Relaxed structures: TaNb2Ni2Al7

A uniaxial stress strained TaNb2Ni2Al7 along [010]. Positive strain is tensile. Indices refer to the conventional cell of the ordered crystal (Cm). The atoms and the rest of the lattice relaxed, so that the only stress is the imposed one.

TaNb2Ni2Al7 (Cm), relaxed in BEEF-vdW (VASP):
{"group": "Cm", "cell": {"a": 13.638, "b": 5.428, "c": 4.978, "beta": 94.28}, "sites": [["Al", "2a", 0.0002, 0.5, 0.0043], ["Al", "2a", 0.1545, 0, 0.3666], ["Al", "2a", 0.3457, 0.5, 0.633], ["Al", "4b", 0.1667, 0.252, 0.838], ["Al", "4b", 0.3332, 0.2479, 0.1594], ["Nb", "2a", 0.0004, 0, 0.0011], ["Nb", "2a", 0.1651, 0.5, 0.3424], ["Ni", "4b", 0.4989, 0.2473, 0.5013], ["Ta", "2a", 0.3365, 0, 0.655]]}

TaNb2Ni2Al7 (Cm), -3% uniaxial strain along [010], relaxed in r2SCAN (VASP):
{"group": "Cm", "cell": {"a": 13.587, "b": 5.232, "c": 4.99, "beta": 95.06}, "sites": [["Al", "2a", 0.0001, 0.5, 0.0056], ["Al", "2a", 0.1544, 0, 0.3658], ["Al", "2a", 0.346, 0.5, 0.6333], ["Al", "4b", 0.1659, 0.2518, 0.8365], ["Al", "4b", 0.3338, 0.2481, 0.1607], ["Nb", "2a", 0.0002, 0, 0.0011], ["Nb", "2a", 0.1654, 0.5, 0.3411], ["Ni", "4b", 0.499, 0.2483, 0.501], ["Ta", "2a", 0.3365, 0, 0.6566]]}

TaNb2Ni2Al7 (Cm), -3% uniaxial strain along [010], relaxed in PBEsol (GPAW):
{"group": "Cm", "cell": {"a": 13.559, "b": 5.223, "c": 4.988, "beta": 95.14}, "sites": [["Al", "2a", 0.0001, 0.5, 0.007], ["Al", "2a", 0.1541, 0, 0.365], ["Al", "2a", 0.3464, 0.5, 0.6335], ["Al", "4b", 0.1654, 0.2517, 0.836], ["Al", "4b", 0.3339, 0.2484, 0.1606], ["Nb", "2a", 0.0001, 0, 0.0014], ["Nb", "2a", 0.1655, 0.5, 0.3413], ["Ni", "4b", 0.4992, 0.248, 0.5011], ["Ta", "2a", 0.3368, 0, 0.6563]]}

TaNb2Ni2Al7 (Cm), -3% uniaxial strain along [010], relaxed in BEEF-vdW (VASP):
{"group": "Cm", "cell": {"a": 13.693, "b": 5.266, "c": 5.029, "beta": 95.22}, "sites": [["Al", "2a", 0.0002, 0.5, 0.0055], ["Al", "2a", 0.1547, 0, 0.3644], ["Al", "2a", 0.3456, 0.5, 0.6347], ["Al", "4b", 0.1659, 0.2516, 0.8364], ["Al", "4b", 0.3337, 0.2483, 0.1608], ["Nb", "2a", 0.0002, 0, 0.0011], ["Nb", "2a", 0.166, 0.5, 0.3406], ["Ni", "4b", 0.4991, 0.2483, 0.5011], ["Ta", "2a", 0.3359, 0, 0.6572]]}

TaNb2Ni2Al7 (Cm), -1.5% uniaxial strain along [010], relaxed in r2SCAN (VASP):
{"group": "Cm", "cell": {"a": 13.561, "b": 5.313, "c": 4.964, "beta": 94.57}, "sites": [["Al", "2a", 0.0001, 0.5, 0.0051], ["Al", "2a", 0.1543, 0, 0.3668], ["Al", "2a", 0.3461, 0.5, 0.6325], ["Al", "4b", 0.1663, 0.252, 0.8373], ["Al", "4b", 0.3334, 0.248, 0.1599], ["Nb", "2a", 0.0003, 0, 0.0012], ["Nb", "2a", 0.165, 0.5, 0.3419], ["Ni", "4b", 0.4989, 0.2478, 0.5013], ["Ta", "2a", 0.3369, 0, 0.6555]]}

TaNb2Ni2Al7 (Cm), -1.5% uniaxial strain along [010], relaxed in PBEsol (GPAW):
{"group": "Cm", "cell": {"a": 13.532, "b": 5.304, "c": 4.963, "beta": 94.68}, "sites": [["Al", "2a", 0.0001, 0.5, 0.0063], ["Al", "2a", 0.154, 0, 0.366], ["Al", "2a", 0.3465, 0.5, 0.6328], ["Al", "4b", 0.1658, 0.2519, 0.8367], ["Al", "4b", 0.3336, 0.2482, 0.16], ["Nb", "2a", 0.0002, 0, 0.0015], ["Nb", "2a", 0.165, 0.5, 0.3421], ["Ni", "4b", 0.4991, 0.2475, 0.5013], ["Ta", "2a", 0.3371, 0, 0.6552]]}

TaNb2Ni2Al7 (Cm), -1.5% uniaxial strain along [010], relaxed in BEEF-vdW (VASP):
{"group": "Cm", "cell": {"a": 13.666, "b": 5.348, "c": 5.004, "beta": 94.76}, "sites": [["Al", "2a", 0.0002, 0.5, 0.0052], ["Al", "2a", 0.1547, 0, 0.3653], ["Al", "2a", 0.3456, 0.5, 0.634], ["Al", "4b", 0.1663, 0.2518, 0.8371], ["Al", "4b", 0.3334, 0.2481, 0.1601], ["Nb", "2a", 0.0003, 0, 0.0012], ["Nb", "2a", 0.1656, 0.5, 0.3414], ["Ni", "4b", 0.499, 0.2479, 0.5013], ["Ta", "2a", 0.3362, 0, 0.6561]]}

TaNb2Ni2Al7 (Cm), +1.5% uniaxial strain along [010], relaxed in r2SCAN (VASP):
{"group": "Cm", "cell": {"a": 13.505, "b": 5.474, "c": 4.914, "beta": 93.64}, "sites": [["Al", "2a", 0.0001, 0.5, 0.0042], ["Al", "2a", 0.1535, 0, 0.37], ["Al", "2a", 0.3467, 0.5, 0.6298], ["Al", "4b", 0.1671, 0.2524, 0.8392], ["Al", "4b", 0.3329, 0.2476, 0.1582], ["Nb", "2a", 0.0004, 0, 0.0012], ["Nb", "2a", 0.1643, 0.5, 0.3438], ["Ni", "4b", 0.4988, 0.2458, 0.5015], ["Ta", "2a", 0.3375, 0, 0.6532]]}

TaNb2Ni2Al7 (Cm), +1.5% uniaxial strain along [010], relaxed in PBEsol (GPAW):
{"group": "Cm", "cell": {"a": 13.474, "b": 5.466, "c": 4.912, "beta": 93.75}, "sites": [["Al", "2a", 0.0001, 0.5, 0.0055], ["Al", "2a", 0.1534, 0, 0.3688], ["Al", "2a", 0.3471, 0.5, 0.6304], ["Al", "4b", 0.1665, 0.2523, 0.8384], ["Al", "4b", 0.333, 0.2479, 0.1584], ["Nb", "2a", 0.0003, 0, 0.0016], ["Nb", "2a", 0.1643, 0.5, 0.3441], ["Ni", "4b", 0.499, 0.2454, 0.5015], ["Ta", "2a", 0.3378, 0, 0.6529]]}

TaNb2Ni2Al7 (Cm), +1.5% uniaxial strain along [010], relaxed in BEEF-vdW (VASP):
{"group": "Cm", "cell": {"a": 13.61, "b": 5.511, "c": 4.953, "beta": 93.83}, "sites": [["Al", "2a", 0.0003, 0.5, 0.0037], ["Al", "2a", 0.1541, 0, 0.368], ["Al", "2a", 0.346, 0.5, 0.6319], ["Al", "4b", 0.167, 0.2522, 0.839], ["Al", "4b", 0.3329, 0.2478, 0.1586], ["Nb", "2a", 0.0004, 0, 0.0011], ["Nb", "2a", 0.1648, 0.5, 0.3434], ["Ni", "4b", 0.4988, 0.2464, 0.5014], ["Ta", "2a", 0.3368, 0, 0.654]]}

TaNb2Ni2Al7 (Cm), +3% uniaxial strain along [010], relaxed in r2SCAN (VASP):
{"group": "Cm", "cell": {"a": 13.478, "b": 5.555, "c": 4.89, "beta": 93.2}, "sites": [["Al", "2a", 0.0001, 0.5, 0.0042], ["Al", "2a", 0.1531, 0, 0.3716], ["Al", "2a", 0.3472, 0.5, 0.6283], ["Al", "4b", 0.1673, 0.2526, 0.8401], ["Al", "4b", 0.3326, 0.2474, 0.1573], ["Nb", "2a", 0.0005, 0, 0.0014], ["Nb", "2a", 0.164, 0.5, 0.3448], ["Ni", "4b", 0.4987, 0.2446, 0.5016], ["Ta", "2a", 0.3377, 0, 0.652]]}

TaNb2Ni2Al7 (Cm), +3% uniaxial strain along [010], relaxed in PBEsol (GPAW):
{"group": "Cm", "cell": {"a": 13.447, "b": 5.547, "c": 4.887, "beta": 93.28}, "sites": [["Al", "2a", 0.153, 0, 0.3703], ["Al", "2a", 0.3477, 0.5, 0.6287], ["Al", "2a", 0.5, 0, 0.0063], ["Al", "4b", "1/6", 0.2525, 0.8392], ["Al", "4b", 0.3326, 0.2478, 0.1572], ["Nb", "2a", 0.0003, 0, 0.0023], ["Nb", "2a", 0.1641, 0.5, 0.345], ["Ni", "4b", 0.499, 0.2438, 0.5017], ["Ta", "2a", 0.3382, 0, 0.6514]]}

TaNb2Ni2Al7 (Cm), +3% uniaxial strain along [010], relaxed in BEEF-vdW (VASP):
{"group": "Cm", "cell": {"a": 13.583, "b": 5.592, "c": 4.928, "beta": 93.4}, "sites": [["Al", "2a", 0.0003, 0.5, 0.0033], ["Al", "2a", 0.1538, 0, 0.3696], ["Al", "2a", 0.3463, 0.5, 0.6306], ["Al", "4b", 0.1674, 0.2524, 0.8399], ["Al", "4b", 0.3327, 0.2476, 0.1578], ["Nb", "2a", 0.0005, 0, 0.001], ["Nb", "2a", 0.1645, 0.5, 0.3444], ["Ni", "4b", 0.4988, 0.2454, 0.5014], ["Ta", "2a", 0.337, 0, 0.6528]]}

TaNb2Ni2Al7 (Cm), +3% uniaxial strain along [010], other dimensions held, relaxed in r2SCAN (VASP):
{"group": "Cm", "cell": {"a": 13.534, "b": 5.555, "c": 4.939, "beta": 94.1}, "sites": [["Al", "2a", 0.0002, 0.5, 0.0041], ["Al", "2a", 0.1531, 0, 0.3716], ["Al", "2a", 0.3472, 0.5, 0.6283], ["Al", "4b", 0.1667, 0.2527, 0.8386], ["Al", "4b", 0.3333, 0.2473, 0.1587], ["Nb", "2a", 0.0005, 0, 0.0012], ["Nb", "2a", 0.1643, 0.5, 0.3435], ["Ni", "4b", 0.4986, 0.2447, 0.5016], ["Ta", "2a", 0.3375, 0, 0.6535]]}

TaNb2Ni2Al7 (Cm), +3% uniaxial strain along [010], other dimensions held, relaxed in PBEsol (GPAW):
{"group": "Cm", "cell": {"a": 13.505, "b": 5.547, "c": 4.937, "beta": 94.2}, "sites": [["Al", "2a", 0.0002, 0.5, 0.0051], ["Al", "2a", 0.153, 0, 0.3704], ["Al", "2a", 0.3476, 0.5, 0.6288], ["Al", "4b", 0.1661, 0.2526, 0.838], ["Al", "4b", 0.3335, 0.2477, 0.1588], ["Nb", "2a", 0.0004, 0, 0.0016], ["Nb", "2a", 0.1642, 0.5, 0.344], ["Ni", "4b", 0.4988, 0.2441, 0.5017], ["Ta", "2a", 0.3379, 0, 0.653]]}

TaNb2Ni2Al7 (Cm), +3% uniaxial strain along [010], other dimensions held, relaxed in BEEF-vdW (VASP):
{"group": "Cm", "cell": {"a": 13.639, "b": 5.592, "c": 4.977, "beta": 94.26}, "sites": [["Al", "2a", 0.0003, 0.5, 0.0037], ["Al", "2a", 0.1539, 0, 0.3693], ["Al", "2a", 0.3464, 0.5, 0.6306], ["Al", "4b", 0.1667, 0.2524, 0.8383], ["Al", "4b", 0.3333, 0.2475, 0.1591], ["Nb", "2a", 0.0005, 0, 0.0011], ["Nb", "2a", 0.1648, 0.5, 0.343], ["Ni", "4b", 0.4987, 0.2456, 0.5015], ["Ta", "2a", 0.3368, 0, 0.6542]]}
